Monoclinic Ca2WO5 from first principles

This crystal was derived from Sr2WO5 (C2/c) by replacing Sr by Ca.

Method
The DFT code relaxed the cell in PBEsol, with the DFT code's soft PAW datasets, plane waves to 420 eV, Gaussian smearing of 0.02 eV. A copy was also relaxed with the hybrid HSE06 and the machine-learned potential MACE-MPA-0.

Computing times, on virtual CPUs of a shared Intel Xeon server
Method | k-points | One run
PBEsol | 6×6×4 | 2.1 min on 1 CPU
r2SCAN | 6×6×4 | 1.7 min on 1 CPU
HSE06 | 3×3×2 | 1.8 min on 1 CPU
MACE-MPA-0 | n/a | under 1 s on 1 CPU
One run is the wall time to compute the 16-atom cell from scratch, at fixed geometry with those k-points, plus any analysis of its bands, orbitals and charges, which differs between methods. Semilocal runs correct the energies, forces and stresses of HSE06 for a coarse k-mesh, and a single run's time leaves them out.

Spin-orbit coupling is left out of the properties listed below, though the crystal holds W. The HSE06 k-mesh is coarse, which can put its gap about 0.05 eV off.

Properties
Property | Method and value
Band gap (eV) | PBEsol gives 2.40, HSE06 gives 3.90
Formation energy (eV/atom) | PBEsol gives −2.776, HSE06 gives −2.727
Volume per atom (Å³) | PBEsol gives 13.00, HSE06 gives 13.18, MACE-MPA-0 gives 13.77
Bulk modulus (GPa) | PBEsol gives 96, HSE06 gives 96, MACE-MPA-0 gives 78
Harmonic-mean electron mass (m_e) | PBEsol gives 0.987, HSE06 gives 0.975

In PBEsol the gap is indirect; the valence edge is mainly O p; the conduction edge is mainly W d and O p.

Stability
At 0 K, PBEsol finds it unstable, with imaginary vibration at the zone centre (down to 135i cm⁻¹).

Structure
The crystal is monoclinic (C2/c). Its primitive cell in POSCAR format:
Ca2WO5
1.0
-2.6875 -5.4896 -0.017
2.6875 -5.4896 -0.017
0 2.5497 7.0546
O Ca W
10 4 2
Direct
0.8996 0.1004 0.75
0.1004 0.8996 0.25
0.894 0.3766 0.1008
0.106 0.6234 0.8992
0.6234 0.106 0.3992
0.3766 0.894 0.6008
0.8928 0.3695 0.5304
0.1072 0.6305 0.4696
0.6305 0.1072 0.9696
0.3695 0.8928 0.0304
0.7027 0.6501 0.8372
0.2973 0.3499 0.1628
0.3499 0.2973 0.6628
0.6501 0.7027 0.3372
0 0 0.5
0 0 0